Relaxed structures: In5SbTe9

In In5SbTe9, every Te atom was replaced by S or Se. Each began in the structure of In5SbTe9, and the atoms and the lattice relaxed within its symmetry.

In5SbTe9 (P31m), relaxed in SCAN+rVV10 (VASP):
{"group": "P31m", "cell": {"a": 7.348, "c": 10.245}, "sites": [["In", "2b", "1/3", "2/3", 0.1897], ["In", "3c", 0, 0.6582, 0.8061], ["Sb", "1a", 0, 0, 0.1874], ["Te", "1a", 0, 0, 0.6733], ["Te", "2b", "1/3", "2/3", 0.6552], ["Te", "3c", 0, 0.3513, 0.9997], ["Te", "3c", 0, 0.673, 0.344]]}

In5SbTe9 (P31m), relaxed in LDA (SIESTA):
{"group": "P31m", "cell": {"a": 7.307, "c": 9.782}, "sites": [["In", "2b", "1/3", "2/3", 0.8037], ["In", "3c", 0, 0.6666, 0.1978], ["Sb", "1a", 0, 0, 0.808], ["Te", "1a", 0, 0, 0.3505], ["Te", "2b", "1/3", "2/3", 0.3549], ["Te", "3c", 0, 0.3441, 0.0021], ["Te", "3c", 0, 0.669, 0.6415]]}

In5SbS9 (P31m), relaxed in rev-vdW-DF2 (Quantum ESPRESSO):
{"group": "P31m", "cell": {"a": 6.663, "c": 9.076}, "sites": [["In", "2b", "1/3", "2/3", 0.8087], ["In", "3c", 0, 0.6541, 0.1995], ["S", "1a", 0, 0, 0.3132], ["S", "2b", "1/3", "2/3", 0.3429], ["S", "3c", 0, 0.37, 0], ["S", "3c", 0, 0.6746, 0.6598], ["Sb", "1a", 0, 0, 0.8056]]}

In5SbS9 (P31m), relaxed in SCAN+rVV10 (VASP):
{"group": "P31m", "cell": {"a": 6.636, "c": 9.064}, "sites": [["In", "2b", "1/3", "2/3", 0.1886], ["In", "3c", 0, 0.6526, 0.8009], ["S", "1a", 0, 0, 0.6929], ["S", "2b", "1/3", "2/3", 0.6599], ["S", "3c", 0, 0.3738, 0.0001], ["S", "3c", 0, 0.6746, 0.3373], ["Sb", "1a", 0, 0, 0.1952]]}

In5SbS9 (P31m), relaxed in LDA (SIESTA):
{"group": "P31m", "cell": {"a": 6.578, "c": 8.795}, "sites": [["In", "2b", "1/3", "2/3", 0.803], ["In", "3c", 0, 0.3423, 0.202], ["S", "1a", 0, 0, 0.3261], ["S", "2b", "1/3", "2/3", 0.3486], ["S", "3c", 0, 0.3275, 0.652], ["S", "3c", 0, 0.6364, 0.0006], ["Sb", "1a", 0, 0, 0.8068]]}

In5SbSe9 (P31m), relaxed in rev-vdW-DF2 (Quantum ESPRESSO):
{"group": "P31m", "cell": {"a": 6.931, "c": 9.56}, "sites": [["In", "2b", "1/3", "2/3", 0.8096], ["In", "3c", 0, 0.6551, 0.1977], ["Sb", "1a", 0, 0, 0.8056], ["Se", "1a", 0, 0, 0.321], ["Se", "2b", "1/3", "2/3", 0.3459], ["Se", "3c", 0, 0.3624, 0.0005], ["Se", "3c", 0, 0.6729, 0.656]]}

In5SbSe9 (P31m), relaxed in SCAN+rVV10 (VASP):
{"group": "P31m", "cell": {"a": 6.882, "c": 9.618}, "sites": [["In", "2b", "1/3", "2/3", 0.8135], ["In", "3c", 0, 0.3475, 0.1962], ["Sb", "1a", 0, 0, 0.8056], ["Se", "1a", 0, 0, 0.3123], ["Se", "2b", "1/3", "2/3", 0.3415], ["Se", "3c", 0, 0.329, 0.661], ["Se", "3c", 0, 0.6356, 0.0002]]}

In5SbSe9 (P31m), relaxed in LDA (SIESTA):
{"group": "P31m", "cell": {"a": 6.85, "c": 9.268}, "sites": [["In", "2b", "1/3", "2/3", 0.8045], ["In", "3c", 0, 0.6591, 0.2002], ["Sb", "1a", 0, 0, 0.8064], ["Se", "1a", 0, 0, 0.3324], ["Se", "2b", "1/3", "2/3", 0.3503], ["Se", "3c", 0, 0.3585, 0.0012], ["Se", "3c", 0, 0.6704, 0.6492]]}
